Relaxed structures: Cd2Hg3S3Se2

Biaxial strain was applied to Cd2Hg3S3Se2 in the (001) plane. Positive strain is tensile. Indices refer to the conventional cell of the ordered crystal (Imm2). On the tetragonal axes of the simpler crystal in which S and Se aren't told apart, (001) is of the type {001}. The atoms and the rest of the lattice relaxed, so that the only stress is the imposed one.

Cd2Hg3S3Se2 (Imm2), relaxed in r2SCAN+D3(BJ):
{"group": "Imm2", "cell": {"a": 4.236, "b": 4.239, "c": 29.744}, "sites": [["Cd", "2a", 0, 0, 0.0022], ["Cd", "2a", 0, 0, 0.2039], ["Hg", "2a", 0, 0, 0.3963], ["Hg", "2a", 0, 0, 0.5981], ["Hg", "2a", 0, 0, 0.7996], ["S", "2b", 0, 0.5, 0.3479], ["S", "2b", 0, 0.5, 0.5494], ["S", "2b", 0, 0.5, 0.7511], ["Se", "2b", 0, 0.5, 0.1516], ["Se", "2b", 0, 0.5, 0.9498]]}

Cd2Hg3S3Se2 (Imm2), relaxed in HSE12s:
{"group": "Imm2", "cell": {"a": 4.247, "b": 4.248, "c": 29.975}, "sites": [["Cd", "2b", 0, 0.5, 0.7961], ["Cd", "2b", 0, 0.5, 0.9979], ["Hg", "2b", 0, 0.5, 0.2002], ["Hg", "2b", 0, 0.5, 0.4018], ["Hg", "2b", 0, 0.5, 0.6036], ["S", "2a", 0, 0, 0.1521], ["S", "2a", 0, 0, 0.7487], ["S", "2a", 0, 0, 0.9504], ["Se", "2a", 0, 0, 0.3487], ["Se", "2a", 0, 0, 0.5505]]}

Cd2Hg3S3Se2 (Imm2), -2.4% biaxial strain in the (001) plane, relaxed in r2SCAN:
{"group": "Imm2", "cell": {"a": 4.155, "b": 4.158, "c": 30.987}, "sites": [["Cd", "2b", 0, 0.5, 0.0021], ["Cd", "2b", 0, 0.5, 0.2036], ["Hg", "2b", 0, 0.5, 0.3966], ["Hg", "2b", 0, 0.5, 0.5982], ["Hg", "2b", 0, 0.5, 0.7996], ["S", "2a", 0, 0, 0.3481], ["S", "2a", 0, 0, 0.5495], ["S", "2a", 0, 0, 0.751], ["Se", "2a", 0, 0, 0.1515], ["Se", "2a", 0, 0, 0.9499]]}

Cd2Hg3S3Se2 (Imm2), -2.4% biaxial strain in the (001) plane, relaxed in PBEsol:
{"group": "Imm2", "cell": {"a": 4.117, "b": 4.122, "c": 30.728}, "sites": [["Cd", "2a", 0, 0, 0.0021], ["Cd", "2a", 0, 0, 0.2037], ["Hg", "2a", 0, 0, 0.3964], ["Hg", "2a", 0, 0, 0.5981], ["Hg", "2a", 0, 0, 0.7996], ["S", "2b", 0, 0.5, 0.3481], ["S", "2b", 0, 0.5, 0.5495], ["S", "2b", 0, 0.5, 0.7511], ["Se", "2b", 0, 0.5, 0.1515], ["Se", "2b", 0, 0.5, 0.9499]]}

Cd2Hg3S3Se2 (Imm2), -2.4% biaxial strain in the (001) plane, relaxed in HSE06:
{"group": "Imm2", "cell": {"a": 4.15, "b": 4.151, "c": 31.024}, "sites": [["Cd", "2b", 0, 0.5, 0.7964], ["Cd", "2b", 0, 0.5, 0.998], ["Hg", "2b", 0, 0.5, 0.2002], ["Hg", "2b", 0, 0.5, 0.4017], ["Hg", "2b", 0, 0.5, 0.6034], ["S", "2a", 0, 0, 0.1519], ["S", "2a", 0, 0, 0.7488], ["S", "2a", 0, 0, 0.9504], ["Se", "2a", 0, 0, 0.3488], ["Se", "2a", 0, 0, 0.5504]]}

Cd2Hg3S3Se2 (Imm2), -2.4% biaxial strain in the (001) plane, relaxed in HSE12s:
{"group": "Imm2", "cell": {"a": 4.145, "b": 4.146, "c": 30.99}, "sites": [["Cd", "2b", 0, 0.5, 0.7964], ["Cd", "2b", 0, 0.5, 0.998], ["Hg", "2b", 0, 0.5, 0.2002], ["Hg", "2b", 0, 0.5, 0.4017], ["Hg", "2b", 0, 0.5, 0.6034], ["S", "2a", 0, 0, 0.1519], ["S", "2a", 0, 0, 0.7488], ["S", "2a", 0, 0, 0.9504], ["Se", "2a", 0, 0, 0.3488], ["Se", "2a", 0, 0, 0.5505]]}

Cd2Hg3S3Se2 (Imm2), -1.2% biaxial strain in the (001) plane, relaxed in r2SCAN:
{"group": "Imm2", "cell": {"a": 4.206, "b": 4.209, "c": 30.457}, "sites": [["Cd", "2b", 0, 0.5, 0.0021], ["Cd", "2b", 0, 0.5, 0.2038], ["Hg", "2b", 0, 0.5, 0.3965], ["Hg", "2b", 0, 0.5, 0.5981], ["Hg", "2b", 0, 0.5, 0.7996], ["S", "2a", 0, 0, 0.348], ["S", "2a", 0, 0, 0.5494], ["S", "2a", 0, 0, 0.751], ["Se", "2a", 0, 0, 0.1515], ["Se", "2a", 0, 0, 0.9499]]}

Cd2Hg3S3Se2 (Imm2), -1.2% biaxial strain in the (001) plane, relaxed in PBEsol:
{"group": "Imm2", "cell": {"a": 4.168, "b": 4.172, "c": 30.207}, "sites": [["Cd", "2a", 0, 0, 0.0022], ["Cd", "2a", 0, 0, 0.2038], ["Hg", "2a", 0, 0, 0.3963], ["Hg", "2a", 0, 0, 0.598], ["Hg", "2a", 0, 0, 0.7996], ["S", "2b", 0, 0.5, 0.348], ["S", "2b", 0, 0.5, 0.5495], ["S", "2b", 0, 0.5, 0.7511], ["Se", "2b", 0, 0.5, 0.1515], ["Se", "2b", 0, 0.5, 0.9498]]}

Cd2Hg3S3Se2 (Imm2), -1.2% biaxial strain in the (001) plane, relaxed in HSE06:
{"group": "Imm2", "cell": {"a": 4.201, "b": 4.202, "c": 30.521}, "sites": [["Cd", "2a", 0, 0, 0.7963], ["Cd", "2a", 0, 0, 0.998], ["Hg", "2a", 0, 0, 0.2002], ["Hg", "2a", 0, 0, 0.4018], ["Hg", "2a", 0, 0, 0.6035], ["S", "2b", 0, 0.5, 0.152], ["S", "2b", 0, 0.5, 0.7487], ["S", "2b", 0, 0.5, 0.9504], ["Se", "2b", 0, 0.5, 0.3487], ["Se", "2b", 0, 0.5, 0.5504]]}

Cd2Hg3S3Se2 (Imm2), -1.2% biaxial strain in the (001) plane, relaxed in HSE12s:
{"group": "Imm2", "cell": {"a": 4.196, "b": 4.197, "c": 30.487}, "sites": [["Cd", "2a", 0, 0, 0.7963], ["Cd", "2a", 0, 0, 0.998], ["Hg", "2a", 0, 0, 0.2002], ["Hg", "2a", 0, 0, 0.4017], ["Hg", "2a", 0, 0, 0.6035], ["S", "2b", 0, 0.5, 0.152], ["S", "2b", 0, 0.5, 0.7487], ["S", "2b", 0, 0.5, 0.9504], ["Se", "2b", 0, 0.5, 0.3488], ["Se", "2b", 0, 0.5, 0.5505]]}

Cd2Hg3S3Se2 (Imm2), +1.2% biaxial strain in the (001) plane, relaxed in r2SCAN:
{"group": "Imm2", "cell": {"a": 4.308, "b": 4.312, "c": 29.357}, "sites": [["Cd", "2a", 0, 0, 0.0022], ["Cd", "2a", 0, 0, 0.204], ["Hg", "2a", 0, 0, 0.3963], ["Hg", "2a", 0, 0, 0.5981], ["Hg", "2a", 0, 0, 0.7996], ["S", "2b", 0, 0.5, 0.3478], ["S", "2b", 0, 0.5, 0.5494], ["S", "2b", 0, 0.5, 0.7511], ["Se", "2b", 0, 0.5, 0.1516], ["Se", "2b", 0, 0.5, 0.9498]]}

Cd2Hg3S3Se2 (Imm2), +1.2% biaxial strain in the (001) plane, relaxed in PBEsol:
{"group": "Imm2", "cell": {"a": 4.269, "b": 4.274, "c": 29.125}, "sites": [["Cd", "2a", 0, 0, 0.0022], ["Cd", "2a", 0, 0, 0.2041], ["Hg", "2a", 0, 0, 0.3961], ["Hg", "2a", 0, 0, 0.598], ["Hg", "2a", 0, 0, 0.7996], ["S", "2b", 0, 0.5, 0.3479], ["S", "2b", 0, 0.5, 0.5495], ["S", "2b", 0, 0.5, 0.7513], ["Se", "2b", 0, 0.5, 0.1516], ["Se", "2b", 0, 0.5, 0.9498]]}

Cd2Hg3S3Se2 (Imm2), +1.2% biaxial strain in the (001) plane, relaxed in HSE06:
{"group": "Imm2", "cell": {"a": 4.303, "b": 4.304, "c": 29.487}, "sites": [["Cd", "2b", 0, 0.5, 0.796], ["Cd", "2b", 0, 0.5, 0.9979], ["Hg", "2b", 0, 0.5, 0.2002], ["Hg", "2b", 0, 0.5, 0.4018], ["Hg", "2b", 0, 0.5, 0.6036], ["S", "2a", 0, 0, 0.1521], ["S", "2a", 0, 0, 0.7487], ["S", "2a", 0, 0, 0.9504], ["Se", "2a", 0, 0, 0.3486], ["Se", "2a", 0, 0, 0.5505]]}

Cd2Hg3S3Se2 (Imm2), +1.2% biaxial strain in the (001) plane, relaxed in HSE12s:
{"group": "Imm2", "cell": {"a": 4.298, "b": 4.299, "c": 29.454}, "sites": [["Cd", "2b", 0, 0.5, 0.796], ["Cd", "2b", 0, 0.5, 0.9979], ["Hg", "2b", 0, 0.5, 0.2002], ["Hg", "2b", 0, 0.5, 0.4018], ["Hg", "2b", 0, 0.5, 0.6036], ["S", "2a", 0, 0, 0.1521], ["S", "2a", 0, 0, 0.7486], ["S", "2a", 0, 0, 0.9504], ["Se", "2a", 0, 0, 0.3487], ["Se", "2a", 0, 0, 0.5505]]}

Cd2Hg3S3Se2 (Imm2), +2.4% biaxial strain in the (001) plane, relaxed in r2SCAN:
{"group": "Imm2", "cell": {"a": 4.359, "b": 4.363, "c": 28.786}, "sites": [["Cd", "2a", 0, 0, 0.0022], ["Cd", "2a", 0, 0, 0.2042], ["Hg", "2a", 0, 0, 0.3962], ["Hg", "2a", 0, 0, 0.598], ["Hg", "2a", 0, 0, 0.7996], ["S", "2b", 0, 0.5, 0.3477], ["S", "2b", 0, 0.5, 0.5494], ["S", "2b", 0, 0.5, 0.7512], ["Se", "2b", 0, 0.5, 0.1517], ["Se", "2b", 0, 0.5, 0.9498]]}

Cd2Hg3S3Se2 (Imm2), +2.4% biaxial strain in the (001) plane, relaxed in PBEsol:
{"group": "Imm2", "cell": {"a": 4.32, "b": 4.324, "c": 28.569}, "sites": [["Cd", "2b", 0, 0.5, 0.0023], ["Cd", "2b", 0, 0.5, 0.2042], ["Hg", "2b", 0, 0.5, 0.3961], ["Hg", "2b", 0, 0.5, 0.5979], ["Hg", "2b", 0, 0.5, 0.7996], ["S", "2a", 0, 0, 0.3478], ["S", "2a", 0, 0, 0.5495], ["S", "2a", 0, 0, 0.7513], ["Se", "2a", 0, 0, 0.1517], ["Se", "2a", 0, 0, 0.9498]]}

Cd2Hg3S3Se2 (Imm2), +2.4% biaxial strain in the (001) plane, relaxed in r2SCAN+D3(BJ):
{"group": "Imm2", "cell": {"a": 4.338, "b": 4.34, "c": 28.588}, "sites": [["Cd", "2b", 0, 0.5, 0.0023], ["Cd", "2b", 0, 0.5, 0.2042], ["Hg", "2b", 0, 0.5, 0.3961], ["Hg", "2b", 0, 0.5, 0.598], ["Hg", "2b", 0, 0.5, 0.7996], ["S", "2a", 0, 0, 0.3477], ["S", "2a", 0, 0, 0.5494], ["S", "2a", 0, 0, 0.7512], ["Se", "2a", 0, 0, 0.1517], ["Se", "2a", 0, 0, 0.9498]]}

Cd2Hg3S3Se2 (Imm2), +2.4% biaxial strain in the (001) plane, relaxed in HSE06:
{"group": "Imm2", "cell": {"a": 4.354, "b": 4.355, "c": 28.954}, "sites": [["Cd", "2a", 0, 0, 0.7959], ["Cd", "2a", 0, 0, 0.9979], ["Hg", "2a", 0, 0, 0.2003], ["Hg", "2a", 0, 0, 0.4018], ["Hg", "2a", 0, 0, 0.6037], ["S", "2b", 0, 0.5, 0.1522], ["S", "2b", 0, 0.5, 0.7486], ["S", "2b", 0, 0.5, 0.9505], ["Se", "2b", 0, 0.5, 0.3486], ["Se", "2b", 0, 0.5, 0.5505]]}

Cd2Hg3S3Se2 (Imm2), +2.4% biaxial strain in the (001) plane, relaxed in HSE12s:
{"group": "Imm2", "cell": {"a": 4.349, "b": 4.35, "c": 28.921}, "sites": [["Cd", "2b", 0, 0.5, 0.7959], ["Cd", "2b", 0, 0.5, 0.9979], ["Hg", "2b", 0, 0.5, 0.2002], ["Hg", "2b", 0, 0.5, 0.4018], ["Hg", "2b", 0, 0.5, 0.6037], ["S", "2a", 0, 0, 0.1522], ["S", "2a", 0, 0, 0.7486], ["S", "2a", 0, 0, 0.9505], ["Se", "2a", 0, 0, 0.3486], ["Se", "2a", 0, 0, 0.5506]]}

Cd2Hg3S3Se2 (Imm2), +2.4% biaxial strain in the (001) plane, other dimensions held, relaxed in r2SCAN:
{"group": "Imm2", "cell": {"a": 4.359, "b": 4.363, "c": 29.914}, "sites": [["Cd", "2a", 0, 0, 0.0021], ["Cd", "2a", 0, 0, 0.2039], ["Hg", "2a", 0, 0, 0.3964], ["Hg", "2a", 0, 0, 0.5982], ["Hg", "2a", 0, 0, 0.7997], ["S", "2b", 0, 0.5, 0.3478], ["S", "2b", 0, 0.5, 0.5494], ["S", "2b", 0, 0.5, 0.7511], ["Se", "2b", 0, 0.5, 0.1516], ["Se", "2b", 0, 0.5, 0.9498]]}

Cd2Hg3S3Se2 (Imm2), +2.4% biaxial strain in the (001) plane, other dimensions held, relaxed in PBEsol:
{"group": "Imm2", "cell": {"a": 4.32, "b": 4.324, "c": 29.675}, "sites": [["Cd", "2b", 0, 0.5, 0.0022], ["Cd", "2b", 0, 0.5, 0.204], ["Hg", "2b", 0, 0.5, 0.3963], ["Hg", "2b", 0, 0.5, 0.5981], ["Hg", "2b", 0, 0.5, 0.7996], ["S", "2a", 0, 0, 0.3479], ["S", "2a", 0, 0, 0.5495], ["S", "2a", 0, 0, 0.7512], ["Se", "2a", 0, 0, 0.1515], ["Se", "2a", 0, 0, 0.9497]]}

Cd2Hg3S3Se2 (Imm2), +2.4% biaxial strain in the (001) plane, other dimensions held, relaxed in HSE06:
{"group": "Imm2", "cell": {"a": 4.354, "b": 4.355, "c": 30.009}, "sites": [["Cd", "2a", 0, 0, 0.7961], ["Cd", "2a", 0, 0, 0.998], ["Hg", "2a", 0, 0, 0.2002], ["Hg", "2a", 0, 0, 0.4017], ["Hg", "2a", 0, 0, 0.6035], ["S", "2b", 0, 0.5, 0.1521], ["S", "2b", 0, 0.5, 0.7487], ["S", "2b", 0, 0.5, 0.9505], ["Se", "2b", 0, 0.5, 0.3487], ["Se", "2b", 0, 0.5, 0.5506]]}

Cd2Hg3S3Se2 (Imm2), +2.4% biaxial strain in the (001) plane, other dimensions held, relaxed in HSE12s:
{"group": "Imm2", "cell": {"a": 4.349, "b": 4.35, "c": 29.975}, "sites": [["Cd", "2a", 0, 0, 0.7961], ["Cd", "2a", 0, 0, 0.998], ["Hg", "2a", 0, 0, 0.2002], ["Hg", "2a", 0, 0, 0.4017], ["Hg", "2a", 0, 0, 0.6035], ["S", "2b", 0, 0.5, 0.1521], ["S", "2b", 0, 0.5, 0.7486], ["S", "2b", 0, 0.5, 0.9504], ["Se", "2b", 0, 0.5, 0.3487], ["Se", "2b", 0, 0.5, 0.5506]]}
